Relaxed structures: PdCu

In PdCu, a fraction x of the Pd atoms was replaced by Y. Every composition used one cell of 4 atoms with 2 of these sites, and the atoms and the lattice relaxed.

PdCu (Pm-3m), relaxed in SCAN+rVV10 (VASP):
{"group": "Pm-3m", "cell": {"a": 2.96}, "sites": [["Cu", "1b", 0.5, 0.5, 0.5], ["Pd", "1a", 0, 0, 0]]}

YPdCu2 (Fm-3m), unstable to distortion according to a learned potential, relaxed in PBEsol (VASP):
{"group": "Fm-3m", "cell": {"a": 6.352}, "sites": [["Cu", "8c", 0.25, 0.25, 0.25], ["Pd", "4b", 0, 0, 0.5], ["Y", "4a", 0, 0, 0]]}

YPdCu2 (Fm-3m), unstable to distortion according to a learned potential, relaxed in SCAN+rVV10 (VASP):
{"group": "Fm-3m", "cell": {"a": 6.361}, "sites": [["Cu", "8c", 0.25, 0.25, 0.25], ["Pd", "4b", 0, 0, 0.5], ["Y", "4a", 0, 0, 0]]}

YCu (Pm-3m), relaxed in r2SCAN (VASP):
{"group": "Pm-3m", "cell": {"a": 3.464}, "sites": [["Cu", "1b", 0.5, 0.5, 0.5], ["Y", "1a", 0, 0, 0]]}

YCu (Pm-3m), relaxed in LDA (Quantum ESPRESSO):
{"group": "Pm-3m", "cell": {"a": 3.379}, "sites": [["Cu", "1b", 0.5, 0.5, 0.5], ["Y", "1a", 0, 0, 0]]}

YCu (Pm-3m), relaxed in SCAN+rVV10 (VASP):
{"group": "Pm-3m", "cell": {"a": 3.439}, "sites": [["Cu", "1b", 0.5, 0.5, 0.5], ["Y", "1a", 0, 0, 0]]}
